Relaxed structures from a DFT study of interstitial Zn in Ge (Fd-3m)

They can include metastable forms and reference structures, such as a clean host or a free molecule. Learned potentials proposed many of the starting structures, and made any amorphous part.

A periodic cell (Ge54Zn, charge +1, net moment 1 μB), relaxed in HSE06:
55
Lattice="8.5147 -8.5147 0 8.5147 0 8.5147 0 -8.5147 8.5147" pbc="T T T"
Ge 2.072 -0.761 2.048
Ge 7.802 -6.389 2.126
Ge 4.969 -3.554 2.13
Ge 6.386 -7.808 3.546
Ge 3.554 -4.973 3.55
Ge 9.229 -10.644 3.577
Ge 7.798 -9.223 4.959
Ge 4.972 -6.391 4.955
Ge 10.606 -6.403 4.97
Ge 2.139 -3.558 4.959
Ge 7.801 -3.56 4.963
Ge 4.958 -0.746 4.962
Ge 9.239 -13.472 6.405
Ge 12.053 -10.659 6.407
Ge 6.406 -10.64 6.411
Ge 3.558 -7.802 6.384
Ge 9.216 -7.831 6.413
Ge 6.385 -4.976 6.386
Ge 7.816 -12.065 7.811
Ge 4.974 -9.216 7.794
Ge 10.64 -9.241 7.813
Ge 2.146 -6.387 7.795
Ge 7.797 -6.392 7.797
Ge 13.466 -6.377 7.827
Ge 4.969 -3.564 7.797
Ge 10.568 -3.463 7.848
Ge 7.842 -0.74 7.819
Ge 9.217 -16.296 9.21
Ge 6.396 -13.473 9.237
Ge 12.059 -13.478 9.231
Ge 9.228 -10.653 9.243
Ge 3.577 -10.642 9.223
Ge 14.88 -10.631 9.209
Ge 6.404 -7.825 9.232
Ge 12.051 -7.82 9.236
Ge 9.228 -4.992 9.22
Ge 10.645 -12.07 10.646
Ge 7.814 -9.235 10.649
Ge 13.48 -9.226 10.641
Ge 4.973 -6.397 10.614
Ge 10.65 -6.387 10.642
Ge 7.858 -3.488 10.566
Ge 11.995 -16.402 12.014
Ge 14.986 -13.418 12.008
Ge 9.218 -13.479 12.061
Ge 6.396 -10.657 12.064
Ge 12.059 -10.644 12.061
Ge 9.241 -7.818 12.061
Zn 13.419 -14.837 13.468
Ge 13.492 -12.034 13.484
Ge 10.659 -9.222 13.475
Ge 7.846 -6.381 13.472
Ge 14.926 -16.344 14.939
Ge 9.211 -10.626 14.88
Ge 11.988 -13.418 14.984

A periodic cell (Ge54Zn), relaxed in HSE06:
55
Lattice="8.5147 -8.5147 0 8.5147 0 8.5147 0 -8.5147 8.5147" pbc="T T T"
Ge 7.804 -6.389 2.118
Ge 4.967 -3.549 2.119
Ge 2.101 -0.738 2.07
Ge 6.386 -7.806 3.545
Ge 3.549 -4.968 3.546
Ge 9.224 -10.644 3.561
Ge 7.803 -9.225 4.959
Ge 4.968 -6.386 4.957
Ge 10.618 -6.384 4.96
Ge 2.13 -3.55 4.959
Ge 7.801 -3.554 4.962
Ge 4.97 -0.736 4.962
Ge 9.23 -13.485 6.394
Ge 12.063 -10.651 6.396
Ge 6.383 -10.638 6.395
Ge 3.552 -7.8 6.391
Ge 9.22 -7.807 6.395
Ge 6.384 -4.971 6.392
Ge 7.805 -12.063 7.796
Ge 4.969 -9.218 7.801
Ge 10.643 -9.228 7.799
Ge 2.133 -6.385 7.802
Ge 7.804 -6.386 7.803
Ge 13.479 -6.387 7.805
Ge 4.967 -3.553 7.804
Ge 10.579 -3.467 7.839
Ge 7.871 -0.77 7.831
Ge 9.226 -16.313 9.221
Ge 6.389 -13.48 9.231
Ge 12.057 -13.478 9.224
Ge 3.558 -10.638 9.225
Ge 9.224 -10.646 9.224
Ge 14.895 -10.643 9.224
Ge 6.394 -7.814 9.224
Ge 12.061 -7.808 9.229
Ge 9.224 -4.971 9.224
Ge 10.642 -12.06 10.643
Ge 7.81 -9.23 10.643
Ge 13.483 -9.226 10.632
Ge 4.963 -6.393 10.607
Ge 10.645 -6.383 10.63
Ge 7.823 -3.527 10.602
Ge 12.006 -16.376 12.027
Ge 14.948 -13.441 12.03
Ge 9.211 -13.475 12.062
Ge 6.393 -10.658 12.064
Ge 12.057 -10.629 12.065
Ge 9.243 -7.813 12.061
Zn 13.464 -14.898 13.516
Ge 13.473 -12.037 13.477
Ge 10.652 -9.218 13.474
Ge 7.837 -6.396 13.473
Ge 9.225 -10.638 14.893
Ge 14.951 -16.37 14.963
Ge 11.999 -13.427 14.975

A periodic cell (Ge54Zn, charge -1, net moment 1 μB), relaxed in HSE06:
55
Lattice="8.5147 -8.5147 0 8.5147 0 8.5147 0 -8.5147 8.5147" pbc="T T T"
Ge 7.81 -6.387 2.107
Ge 4.971 -3.545 2.109
Ge 2.11 -0.731 2.071
Ge 6.39 -7.808 3.539
Ge 3.549 -4.965 3.539
Ge 9.226 -10.643 3.559
Ge 4.976 -6.38 4.948
Ge 7.807 -9.223 4.959
Ge 10.618 -6.379 4.954
Ge 2.134 -3.546 4.958
Ge 7.806 -3.549 4.952
Ge 4.977 -0.734 4.956
Ge 9.23 -13.486 6.392
Ge 12.063 -10.653 6.399
Ge 6.381 -10.639 6.394
Ge 3.555 -7.798 6.384
Ge 9.218 -7.808 6.399
Ge 6.388 -4.969 6.391
Ge 7.807 -12.061 7.794
Ge 4.975 -9.21 7.797
Ge 10.643 -9.228 7.797
Ge 2.141 -6.379 7.797
Ge 7.806 -6.386 7.799
Ge 13.478 -6.388 7.801
Ge 4.968 -3.551 7.798
Ge 10.575 -3.463 7.841
Ge 7.877 -0.779 7.837
Ge 9.231 -16.314 9.216
Ge 6.384 -13.486 9.224
Ge 12.056 -13.477 9.23
Ge 3.559 -10.636 9.22
Ge 9.22 -10.649 9.225
Ge 14.891 -10.649 9.229
Ge 6.393 -7.814 9.231
Ge 12.056 -7.81 9.232
Ge 9.218 -4.973 9.229
Ge 10.637 -12.06 10.636
Ge 7.809 -9.234 10.637
Ge 13.482 -9.225 10.632
Ge 4.967 -6.388 10.611
Ge 10.643 -6.381 10.631
Ge 7.818 -3.529 10.611
Ge 12.01 -16.373 12.042
Ge 14.941 -13.443 12.047
Ge 9.203 -13.48 12.066
Ge 6.389 -10.667 12.069
Ge 12.049 -10.634 12.065
Ge 9.234 -7.818 12.062
Zn 13.463 -14.906 13.529
Ge 13.468 -12.034 13.482
Ge 10.654 -9.212 13.471
Ge 7.835 -6.397 13.477
Ge 9.225 -10.639 14.891
Ge 14.952 -16.379 14.975
Ge 11.992 -13.43 14.982

A periodic cell (Ge54Zn, charge +2), relaxed in DD-RSH-CAM:
55
Lattice="8.5147 -8.5147 0 8.5147 0 8.5147 0 -8.5147 8.5147" pbc="T T T"
Ge 2.037 -0.758 2.046
Ge 7.802 -6.381 2.139
Ge 4.964 -3.564 2.127
Ge 6.383 -7.803 3.548
Ge 9.232 -10.643 3.596
Ge 3.558 -4.978 3.553
Ge 4.956 -0.796 4.949
Ge 7.794 -9.217 4.957
Ge 4.973 -6.393 4.957
Ge 10.618 -6.41 5.005
Ge 2.145 -3.567 4.961
Ge 7.815 -3.58 4.962
Ge 9.249 -13.472 6.416
Ge 12.047 -10.674 6.42
Ge 6.427 -10.641 6.421
Ge 9.216 -7.852 6.426
Ge 3.562 -7.806 6.38
Ge 6.387 -4.982 6.381
Ge 7.826 -12.07 7.817
Ge 10.641 -9.255 7.821
Ge 4.973 -9.221 7.785
Ge 2.159 -6.391 7.795
Ge 7.799 -6.394 7.789
Ge 13.43 -6.347 7.849
Ge 4.97 -3.581 7.797
Ge 7.789 -0.688 7.807
Ge 10.524 -3.421 7.876
Ge 9.198 -16.273 9.201
Ge 6.404 -13.471 9.236
Ge 12.065 -13.487 9.242
Ge 3.581 -10.628 9.235
Ge 14.857 -10.614 9.194
Ge 6.422 -7.845 9.219
Ge 12.043 -7.833 9.239
Ge 9.217 -4.999 9.227
Ge 9.234 -10.665 9.255
Ge 7.87 -3.444 10.549
Ge 4.997 -6.415 10.601
Ge 10.657 -6.384 10.643
Ge 10.655 -12.081 10.65
Ge 7.819 -9.246 10.651
Ge 13.478 -9.224 10.653
Ge 12.02 -16.434 12.001
Ge 15.026 -13.427 11.98
Ge 9.261 -7.836 12.048
Ge 9.247 -13.495 12.068
Ge 6.411 -10.684 12.052
Ge 12.071 -10.668 12.061
Zn 13.371 -14.769 13.435
Ge 13.505 -12.04 13.506
Ge 10.676 -9.235 13.473
Ge 7.886 -6.377 13.454
Ge 14.889 -16.312 14.879
Ge 9.172 -10.59 14.86
Ge 11.948 -13.368 15.032

A periodic cell (Ge54Zn, charge +1, net moment 1 μB), relaxed in DD-RSH-CAM:
55
Lattice="8.5147 -8.5147 0 8.5147 0 8.5147 0 -8.5147 8.5147" pbc="T T T"
Ge 2.07 -0.761 2.049
Ge 7.803 -6.39 2.125
Ge 4.967 -3.551 2.126
Ge 6.386 -7.807 3.548
Ge 3.553 -4.971 3.548
Ge 9.229 -10.645 3.575
Ge 7.8 -9.224 4.957
Ge 4.97 -6.388 4.955
Ge 10.605 -6.4 4.97
Ge 2.138 -3.557 4.959
Ge 7.801 -3.557 4.964
Ge 4.96 -0.749 4.964
Ge 9.238 -13.472 6.405
Ge 12.052 -10.659 6.407
Ge 6.404 -10.638 6.41
Ge 3.557 -7.803 6.385
Ge 9.214 -7.829 6.412
Ge 6.385 -4.975 6.386
Ge 7.814 -12.064 7.811
Ge 4.972 -9.217 7.796
Ge 10.64 -9.239 7.812
Ge 2.143 -6.388 7.795
Ge 7.798 -6.39 7.798
Ge 13.472 -6.383 7.829
Ge 4.97 -3.562 7.797
Ge 10.569 -3.465 7.848
Ge 7.849 -0.748 7.824
Ge 9.218 -16.299 9.211
Ge 6.394 -13.474 9.238
Ge 12.057 -13.477 9.229
Ge 9.227 -10.652 9.242
Ge 3.571 -10.642 9.222
Ge 14.881 -10.634 9.21
Ge 6.403 -7.824 9.229
Ge 12.051 -7.819 9.238
Ge 9.227 -4.989 9.22
Ge 10.645 -12.068 10.647
Ge 7.813 -9.234 10.648
Ge 13.484 -9.226 10.64
Ge 4.972 -6.395 10.609
Ge 10.648 -6.385 10.64
Ge 7.858 -3.487 10.567
Ge 11.991 -16.405 12.009
Ge 14.989 -13.412 12.003
Ge 9.216 -13.479 12.063
Ge 6.395 -10.657 12.063
Ge 12.057 -10.639 12.062
Ge 9.24 -7.817 12.06
Zn 13.431 -14.849 13.468
Ge 13.489 -12.03 13.484
Ge 10.655 -9.221 13.476
Ge 7.848 -6.382 13.474
Ge 14.936 -16.354 14.947
Ge 9.214 -10.63 14.882
Ge 11.988 -13.417 14.988

A periodic cell (Ge54Zn), relaxed in DD-RSH-CAM:
55
Lattice="8.5147 -8.5147 0 8.5147 0 8.5147 0 -8.5147 8.5147" pbc="T T T"
Ge 7.805 -6.39 2.116
Ge 4.966 -3.547 2.118
Ge 2.094 -0.746 2.063
Ge 6.386 -7.806 3.545
Ge 3.548 -4.967 3.544
Ge 9.224 -10.644 3.563
Ge 7.803 -9.225 4.958
Ge 4.968 -6.385 4.955
Ge 10.616 -6.386 4.963
Ge 7.803 -3.551 4.962
Ge 2.13 -3.55 4.958
Ge 4.969 -0.736 4.963
Ge 9.231 -13.481 6.395
Ge 12.06 -10.652 6.397
Ge 6.386 -10.637 6.397
Ge 3.552 -7.801 6.39
Ge 9.218 -7.811 6.397
Ge 6.386 -4.97 6.391
Ge 7.805 -12.063 7.799
Ge 4.97 -9.219 7.8
Ge 10.643 -9.228 7.801
Ge 2.132 -6.384 7.8
Ge 7.805 -6.386 7.802
Ge 13.479 -6.389 7.803
Ge 4.968 -3.552 7.802
Ge 10.573 -3.46 7.843
Ge 7.88 -0.78 7.838
Ge 9.226 -16.313 9.219
Ge 6.386 -13.481 9.231
Ge 12.056 -13.476 9.224
Ge 3.558 -10.638 9.223
Ge 9.224 -10.646 9.226
Ge 14.894 -10.644 9.223
Ge 6.394 -7.814 9.223
Ge 12.061 -7.808 9.23
Ge 9.225 -4.971 9.222
Ge 10.64 -12.06 10.643
Ge 7.81 -9.23 10.643
Ge 13.484 -9.227 10.631
Ge 4.964 -6.392 10.606
Ge 10.644 -6.382 10.629
Ge 7.831 -3.519 10.594
Ge 11.998 -16.384 12.021
Ge 14.956 -13.431 12.025
Ge 9.21 -13.477 12.063
Ge 6.392 -10.657 12.064
Ge 12.057 -10.63 12.064
Ge 9.242 -7.812 12.062
Zn 13.466 -14.901 13.518
Ge 13.473 -12.034 13.48
Ge 10.65 -9.22 13.474
Ge 7.837 -6.395 13.475
Ge 9.226 -10.639 14.893
Ge 14.959 -16.379 14.975
Ge 11.993 -13.423 14.983

A periodic cell (Ge54Zn, charge -1, net moment 1 μB), relaxed in DD-RSH-CAM:
55
Lattice="8.5147 -8.5147 0 8.5147 0 8.5147 0 -8.5147 8.5147" pbc="T T T"
Ge 7.806 -6.387 2.106
Ge 4.971 -3.549 2.106
Ge 2.11 -0.733 2.068
Ge 6.39 -7.807 3.538
Ge 3.55 -4.964 3.537
Ge 9.228 -10.641 3.558
Ge 4.976 -6.379 4.95
Ge 7.803 -3.554 4.945
Ge 7.807 -9.22 4.954
Ge 10.613 -6.382 4.958
Ge 2.137 -3.547 4.952
Ge 4.977 -0.739 4.958
Ge 9.237 -13.481 6.391
Ge 12.064 -10.655 6.4
Ge 6.385 -10.632 6.393
Ge 3.555 -7.799 6.385
Ge 9.215 -7.808 6.402
Ge 6.391 -4.964 6.395
Ge 7.808 -12.062 7.785
Ge 4.975 -9.213 7.799
Ge 10.642 -9.228 7.789
Ge 2.139 -6.38 7.799
Ge 7.804 -6.387 7.801
Ge 13.476 -6.391 7.799
Ge 4.967 -3.552 7.798
Ge 10.569 -3.458 7.846
Ge 7.884 -0.785 7.842
Ge 9.231 -16.314 9.219
Ge 6.388 -13.482 9.219
Ge 12.056 -13.473 9.234
Ge 3.559 -10.637 9.221
Ge 9.222 -10.648 9.22
Ge 14.894 -10.648 9.229
Ge 6.395 -7.814 9.236
Ge 12.055 -7.811 9.23
Ge 9.218 -4.969 9.23
Ge 10.636 -12.06 10.63
Ge 7.809 -9.234 10.63
Ge 13.481 -9.226 10.629
Ge 4.964 -6.39 10.616
Ge 10.642 -6.383 10.627
Ge 7.819 -3.529 10.611
Ge 12.002 -16.381 12.048
Ge 9.207 -13.476 12.064
Ge 14.945 -13.435 12.055
Ge 6.393 -10.665 12.065
Ge 12.05 -10.632 12.064
Ge 9.233 -7.816 12.062
Zn 13.462 -14.909 13.536
Ge 13.465 -12.031 13.487
Ge 10.65 -9.215 13.467
Ge 7.836 -6.397 13.481
Ge 9.224 -10.642 14.887
Ge 14.962 -16.391 14.985
Ge 11.981 -13.421 14.99
